V3Mo3Pd2 (R32)

V3Mo3Pd2 was built from V3Ni (Pm-3n) by replacing 50% of the V by Mo in an ordered pattern, then replacing Ni by Pd.

How was it computed?
We optimised the atoms and lattice with plane-wave r2SCAN in our DFT code, keeping the symmetry. For comparison we relaxed it with the hybrid HSE06 (our DFT code), PBEsol (our DFT code) and the machine-learned potential PET-OMat-S.

Computing times, on virtual CPUs of a shared Intel Xeon server
Method | k-points | One run
r2SCAN (our DFT code) | 7×7×7 | 3.3 min on 1 CPU
PBEsol (our DFT code) | 7×7×7 | 81 s on 1 CPU
r2SCAN (our DFT code, second run) | 7×7×7 | 2.9 min on 1 CPU
r2SCAN-L (VASP) | 7×7×7 | not given
HSE06 (our DFT code) | 6×6×6 | 3.9 min on 4 CPUs
PET-OMat-S | n/a | under 1 s on 1 CPU
PBEsol+DMFT (w2dynamics) | 8×8×8 | not given
One run is the wall time to compute the 8-atom cell from scratch, at fixed geometry with those k-points, plus any analysis of its bands, orbitals and charges, which differs between methods. DMFT's k-points and times are for primitive cells, which can have fewer atoms, and one run covers its bands and all the iterations of its loop.

HSE06 tends to make a metal's bands too wide and its moments too large, so a GGA is often nearer to measurement. The density of states is a broadened average over interpolated bands, and can be 20% or more from the value at the Fermi level itself.

What does the calculation predict?
Property | r2SCAN | HSE06 | PBEsol | PET-OMat-S
Formation energy (eV/atom) | −0.035 | −0.027 | −0.060 | −0.028
Volume per atom (Å³) | 14.54 | 14.35 | 14.27 | 14.72
Bulk modulus (GPa) | n/a | n/a | 241 | 212
Density of states at E_F (states/eV per atom) | 1.26 | 0.77 | 1.38 | n/a
Shear modulus (GPa) | n/a | n/a | 89 | 53
Debye temperature from elasticity (K) | n/a | n/a | 421 | 328
Highest phonon at Γ (cm⁻¹) | 263 | 248 | 279 | 256

It has no band gap in r2SCAN, and the states at the Fermi level are mainly V d and Mo d. It has none in HSE06 either. Dynamical mean-field theory (PBEsol+DMFT in w2dynamics; U = 3.2 eV and J = 0.53 eV on Mo d; U = 5.1 eV and J = 0.7 eV on Pd d; U = 4.9 eV and J = 0.64 eV on V d) describes the paramagnet at 600 K. Such results depend on U and J. The paramagnet is a Fermi liquid. It has a mass enhancement of 1.4 and no large unscreened d moment.

What is known of its stability?
At 0 K, r2SCAN finds no imaginary vibration at the zone centre.

Where are the atoms?
data_V3Mo3Pd2
_symmetry_space_group_name_H-M 'R32'
_symmetry_Int_Tables_number 155
_cell_length_a 6.914
_cell_length_b 6.914
_cell_length_c 8.429
_cell_angle_alpha 90
_cell_angle_beta 90
_cell_angle_gamma 120
loop_
_atom_site_label
_atom_site_fract_x
_atom_site_fract_y
_atom_site_fract_z
Mo1 0 0.7556 0
V1 0 0.2564 0.5
Pd1 0 0 0.2663